Relaxed structures: LiSbSe2

One point defect at a time was put into LiSbSe2: Se vacancy; Sb vacancy. The perfect cell has 28 atoms. Its lattice was held, and the atoms relaxed.

A neutral Se vacancy in LiSbSe2 (R-3m), 28-atom cell, relaxed in PBEsol (VASP):
{"group": "R3", "cell": {"a": 10.599, "c": 19.337}, "sites": [["Li", "3a", 0, 0, 0.7183], ["Li", "9b", 0.0463, 0.7958, 0.3752], ["Li", "9b", 0.1436, 0.4325, 0.7175], ["Sb", "3a", 0, 0, 0.2175], ["Sb", "9b", 0.0522, 0.8133, 0.8806], ["Sb", "9b", 0.1645, 0.4503, 0.2119], ["Se", "3a", 0, 0, 0.9697], ["Se", "9b", 0.0475, 0.8034, 0.1276], ["Se", "9b", 0.0507, 0.8159, 0.6347], ["Se", "9b", 0.1423, 0.4257, 0.462], ["Se", "9b", 0.1448, 0.4341, 0.9685]]}

A neutral Sb vacancy in LiSbSe2 (R-3m), 28-atom cell, relaxed in PBEsol (VASP):
{"group": "R-3", "cell": {"a": 10.599, "c": 19.337}, "sites": [["Li", "3b", 0, 0, 0.5], ["Li", "18f", 0.0379, 0.807, 0.168], ["Sb", "18f", 0.0565, 0.8094, 0.6677], ["Se", "6c", 0, 0, 0.2454], ["Se", "18f", 0.0358, 0.8005, 0.421], ["Se", "18f", 0.0497, 0.7969, 0.9141]]}
